MgSnCSe (Amm2)

MgSnCSe was modelled from ZnSnCSe (I212121; itself made from CdSnP2 by substitution) by replacing Zn by Mg, then rearranging the Mg and Sn atoms into a pattern of space group Amm2.

How was it computed?
Structure relaxed by r2SCAN in the program VASP. Relaxed separately: PBEsol (VASP) and the machine-learned potential MACE-MPA-0.

Computing times, on virtual CPUs of a shared Intel Xeon server
Method | k-points | One run
r2SCAN (VASP) | 4×4×3 | not given
r2SCAN (GPAW) | 4×4×3 | 29 min on 8 CPUs
PBEsol (VASP) | 4×4×3 | not given
SCAN (VASP) | 4×4×3 | not given
MACE-MPA-0 | n/a | under 1 s on 1 CPU
One run is the wall time to compute the 16-atom cell from scratch, at fixed geometry with those k-points, plus any analysis of its bands, orbitals and charges, which differs between methods.

The formation energy's elemental references include diamond-cubic C.

Where are the atoms?
The crystal is orthorhombic (Amm2). Its primitive cell in POSCAR format:
MgSnCSe
1.0
-2.6525 -2.7511 -5.7487
-2.6525 -2.7511 5.7487
-5.5169 5.3192 0
C Mg Sn Se
4 4 4 4
Direct
0.6276 0.1299 0.8777
0.128 0.6303 0.3802
0.6276 0.1299 0.3802
0.128 0.6303 0.8777
0.2202 0.5183 0.129
0.2791 0.9788 0.8874
0.2791 0.9788 0.3705
0.7396 0.0377 0.129
0.722 0.0521 0.629
0.7963 0.4616 0.3725
0.7963 0.4616 0.8854
0.2058 0.5359 0.629
0.6343 0.6236 0.129
0.1296 0.1283 0.629
0.6182 0.6397 0.629
0.1313 0.1266 0.129

What does the calculation predict?
Property | Method and value
Band gap (eV) | r2SCAN gives 0.10, PBEsol gives 0.00
Formation energy (eV/atom) | r2SCAN gives 0.009, PBEsol gives 0.135, MACE-MPA-0 gives 0.028
Volume per atom (Å³) | r2SCAN gives 21.05, PBEsol gives 20.90, MACE-MPA-0 gives 20.87
Bulk modulus (GPa) | MACE-MPA-0 gives 70

What is known of its stability?
At 0 K, MACE-MPA-0 finds no imaginary vibration in a supercell of 64 atoms. In r2SCAN another ordering, of space group Pmm2, lies 38 meV/atom lower.